Computed properties of CuNi5B6 (Cm)

CuNi5B6 was derived from PtB (R-3m) by replacing 83.3% of the Pt by Ni in an ordered pattern, then replacing Pt by Cu.

The geometry is from r2SCAN (500 eV cutoff) under symmetry constraints. Values from the hybrid HSE06 and PBEsol follow a separate relaxation.

Computing times, on virtual CPUs of a shared AMD EPYC server
Method | k-points | One run
r2SCAN | 7×7×6 | 1.9 min on 1 CPU
PBEsol | 7×7×6 | 70 s on 1 CPU
r2SCAN+rVV10 | 7×7×6 | 69 s on 1 CPU
HSE06 | 7×7×6 | 1.8 min on 6 CPUs
One run is the wall time to compute the 12-atom cell from scratch, at fixed geometry with those k-points, plus any analysis of its bands, orbitals and charges, which differs between methods.

The properties listed below are for a state with no moment on Ni. HSE06 tends to make a metal's bands too wide and its moments too large, so a GGA is often nearer to measurement. The density of states is a broadened average over interpolated bands, and can be 20% or more from the value at the Fermi level itself.

The crystal is monoclinic (Cm). Its primitive cell in fractional coordinates:
a, b, c = 4.801, 4.806, 5.535 Å; α, β, γ = 106.83°, 98.33°, 59.97°
B 0.9954 0.6424 0.9252
B 0.3333 0.978 0.9249
B 0.6713 0.3044 0.9252
B 0.6646 0.0291 0.081
B 0.0021 0.3603 0.081
B 0.3333 0.6914 0.0793
Ni 0.67 0.4352 0.3038
Ni 0.9967 0.7719 0.3038
Ni 0.3333 0.0964 0.3038
Ni 0.9998 0.2331 0.698
Ni 0.6669 0.8995 0.698
Cu 0.3333 0.5583 0.676

Property | Method and value
Formation energy (eV/atom) | r2SCAN gives −0.013, HSE06 gives 0.013, PBEsol gives −0.050
Volume per atom (Å³) | r2SCAN gives 8.82, HSE06 gives 8.78, PBEsol gives 8.70
Bulk modulus (GPa) | PBEsol gives 202
Density of states within 0.4 eV of E_F (states/eV per atom) | r2SCAN gives 0.24, HSE06 gives 0.17, PBEsol gives 0.27
Shear modulus (GPa) | PBEsol gives 80
Debye temperature from elasticity (K) | PBEsol gives 561

It has no band gap in r2SCAN. It has none in HSE06 either.

At 0 K, r2SCAN finds no imaginary vibration at the zone centre.